Relaxed structures: InAl2BAs4

In InAl2BAs4, every As atom was replaced by P or Sb. Each began in the structure of InAl2BAs4, and the atoms and the lattice relaxed within its symmetry.

InAl2BP4 (R3m), relaxed in LDA:
{"group": "R3m", "cell": {"a": 3.751, "c": 37.339}, "sites": [["Al", "3a", 0, 0, 0.2476], ["Al", "3a", 0, 0, 0.4957], ["B", "3a", 0, 0, 0.7504], ["In", "3a", 0, 0, 0.0031], ["P", "3a", 0, 0, 0.1849], ["P", "3a", 0, 0, 0.4328], ["P", "3a", 0, 0, 0.6989], ["P", "3a", 0, 0, 0.9365]]}

InAl2BP4 (R3m), held on the lattice of InAl2BAs4, relaxed in LDA:
{"group": "R3m", "cell": {"a": 3.901, "c": 38.714}, "sites": [["Al", "3a", 0, 0, 0.248], ["Al", "3a", 0, 0, 0.496], ["B", "3a", 0, 0, 0.7493], ["In", "3a", 0, 0, 0.004], ["P", "3a", 0, 0, 0.1849], ["P", "3a", 0, 0, 0.4328], ["P", "3a", 0, 0, 0.6985], ["P", "3a", 0, 0, 0.9366]]}
